Relaxed structures: Cu2CdSiTe4

In Cu2CdSiTe4, every Cd atom was replaced by Ca, Zn or Hg. Each began in the structure of Cu2CdSiTe4, and the atoms and the lattice relaxed within its symmetry.

Cu2ZnSiTe4 (I-42m), relaxed in PBEsol (Quantum ESPRESSO):
{"group": "I-42m", "cell": {"a": 5.949, "c": 11.815}, "sites": [["Cu", "4d", 0, 0.5, 0.25], ["Si", "2b", 0, 0, 0.5], ["Te", "8i", 0.243, 0.243, 0.3695], ["Zn", "2a", 0, 0, 0]]}

Cu2ZnSiTe4 (I-42m), held on the lattice of Cu2CdSiTe4, relaxed in PBEsol (Quantum ESPRESSO):
{"group": "I-42m", "cell": {"a": 6.1, "c": 11.787}, "sites": [["Cu", "4d", 0, 0.5, 0.25], ["Si", "2b", 0, 0, 0.5], ["Te", "8i", 0.2417, 0.2417, 0.369], ["Zn", "2a", 0, 0, 0]]}
